Relaxed structures: Cu4Hf3Sn4

One point defect at a time was put into Cu4Hf3Sn4: Cu vacancy; Hf vacancy (site 2 of 2). The perfect cell has 33 atoms. Its lattice was held, and the atoms relaxed.

Cu4Hf3Sn4 (I-42m), relaxed in r2SCAN:
{"group": "I-42m", "cell": {"a": 6.121, "c": 12.211}, "sites": [["Cu", "8i", 0.2454, 0.2454, 0.3744], ["Hf", "2b", 0, 0, 0.5], ["Hf", "4d", 0, 0.5, 0.25], ["Sn", "4c", 0, 0.5, 0], ["Sn", "4e", 0, 0, 0.2402]]}

Cu4Hf3Sn4 (I-42m), relaxed in PBEsol:
{"group": "I-42m", "cell": {"a": 6.081, "c": 12.14}, "sites": [["Cu", "8i", 0.2456, 0.2456, 0.6255], ["Hf", "2b", 0, 0, 0.5], ["Hf", "4d", 0, 0.5, 0.25], ["Sn", "4c", 0, 0.5, 0], ["Sn", "4e", 0, 0, 0.24]]}

A neutral Cu vacancy in Cu4Hf3Sn4 (I-42m), 33-atom cell, relaxed in r2SCAN:
32
Lattice="-3.0604 3.0604 6.1057 3.0604 -3.0604 6.1057 12.2416 6.1208 0" pbc="T T T"
Sn 6.113 3.057 0.005
Cu 7.632 4.619 1.531
Cu 4.619 1.492 1.554
Sn 3.053 3.038 2.944
Sn 9.204 3.067 2.944
Hf 2.946 -0.076 2.966
Hf 6.126 3.069 3.056
Hf 9.182 6.133 3.051
Sn -0.008 0.008 3.157
Cu 1.547 1.546 4.582
Cu 7.676 1.559 4.573
Cu 4.562 4.565 4.573
Cu 10.696 4.574 4.582
Sn 3.062 -0.024 6.087
Sn -0.004 3.079 6.111
Hf 3.055 3.054 6.11
Sn 6.124 3.068 6.111
Hf 9.188 3.066 6.11
Sn 12.265 3.059 6.087
Sn 9.163 6.124 6.111
Hf -2.971 2.971 6.232
Cu 1.551 -1.551 7.621
Cu 4.562 1.549 7.637
Cu 7.689 4.562 7.66
Sn -0.012 0.012 9.045
Hf 9.258 6.235 9.072
Hf 3.048 -0.001 9.157
Hf 6.113 3.055 9.162
Sn 3.032 3.054 9.285
Sn 9.187 3.089 9.285
Cu 1.47 1.492 10.672
Cu 10.75 4.651 10.672

A neutral Cu vacancy in Cu4Hf3Sn4 (I-42m), 33-atom cell, relaxed in PBEsol:
32
Lattice="-3.0406 3.0406 6.0698 3.0406 -3.0406 6.0698 12.1624 6.0812 0" pbc="T T T"
Sn 6.07 3.036 0.006
Cu 4.585 1.477 1.544
Cu 7.582 4.588 1.521
Sn 3.032 3.018 2.925
Sn 9.144 3.049 2.925
Hf 2.927 -0.076 2.953
Hf 6.085 3.047 3.038
Hf 9.124 6.095 3.031
Sn -0.008 0.008 3.139
Cu 7.626 1.549 4.549
Cu 4.532 4.536 4.549
Cu 1.536 1.535 4.556
Cu 10.627 4.546 4.556
Sn 3.044 -0.022 6.051
Sn -0.012 3.042 6.078
Hf 3.036 3.033 6.076
Hf 9.13 3.046 6.076
Sn 12.185 3.037 6.051
Sn 6.086 3.051 6.076
Sn 9.12 6.093 6.078
Hf -2.959 2.959 6.194
Cu 1.539 -1.539 7.573
Cu 4.534 1.54 7.591
Cu 7.644 4.537 7.614
Sn -0.019 0.019 8.966
Hf 9.198 6.195 9.023
Hf 3.027 -0.003 9.101
Hf 6.075 3.037 9.108
Sn 3.012 3.032 9.236
Sn 9.13 3.069 9.236
Cu 1.457 1.475 10.61
Cu 10.687 4.624 10.61

A neutral Hf vacancy (site 2 of 2) in Cu4Hf3Sn4 (I-42m), 33-atom cell, relaxed in r2SCAN:
32
Lattice="-3.0604 3.0604 6.1057 3.0604 -3.0604 6.1057 12.2416 6.1208 0" pbc="T T T"
Cu 7.603 4.587 1.542
Cu 4.591 1.409 1.575
Sn 3.072 3.018 2.949
Sn 9.181 3.06 2.964
Hf 9.162 6.125 3.045
Hf 6.082 3.01 3.059
Sn -0.014 0.029 3.156
Cu 1.58 1.521 4.524
Cu 7.678 1.539 4.584
Cu 4.558 4.56 4.586
Cu 10.684 4.582 4.584
Hf 3.059 -3.005 6.098
Sn 3.06 0 6.066
Hf 3.062 3.005 6.098
Sn 12.223 3.047 6.107
Sn 0 3.06 6.094
Sn 6.14 3.074 6.107
Hf 9.181 3.06 6.116
Sn 3.038 6.1 6.108
Sn 9.204 6.141 6.108
Cu 4.61 1.535 7.626
Cu 7.699 4.594 7.648
Cu 13.753 4.586 7.626
Cu -1.531 1.651 7.68
Sn -0.011 0.042 9.055
Hf 3.06 0 9.131
Hf 6.14 3.056 9.151
Hf 9.22 6.171 9.165
Sn 3.074 3.032 9.262
Sn 9.181 3.06 9.299
Cu 1.481 1.54 10.63
Cu 10.744 4.621 10.691

A neutral Hf vacancy (site 2 of 2) in Cu4Hf3Sn4 (I-42m), 33-atom cell, relaxed in PBEsol:
32
Lattice="-3.0406 3.0406 6.0698 3.0406 -3.0406 6.0698 12.1624 6.0812 0" pbc="T T T"
Cu 7.555 4.558 1.53
Cu 4.558 1.4 1.566
Sn 3.05 2.993 2.932
Sn 9.122 3.041 2.944
Hf 6.046 2.995 3.039
Hf 9.103 6.083 3.026
Sn -0.009 0.03 3.139
Cu 1.567 1.511 4.503
Cu 7.626 1.528 4.557
Cu 4.527 4.531 4.559
Cu 10.618 4.553 4.557
Sn 3.041 0 6.025
Hf 3.038 -2.988 6.064
Sn 0 3.041 6.061
Hf 3.043 2.988 6.064
Hf 9.122 3.041 6.079
Sn 12.145 3.027 6.07
Sn 6.098 3.054 6.07
Sn 3.012 6.059 6.073
Sn 9.15 6.103 6.073
Cu 4.58 1.521 7.579
Cu -1.517 1.64 7.636
Cu 7.648 4.564 7.6
Cu 13.663 4.56 7.579
Sn -0.01 0.048 9.002
Hf 3.041 0 9.081
Hf 6.1 3.038 9.096
Hf 9.157 6.126 9.109
Sn 3.049 3.011 9.209
Sn 9.122 3.041 9.246
Cu 1.473 1.529 10.572
Cu 10.676 4.591 10.629
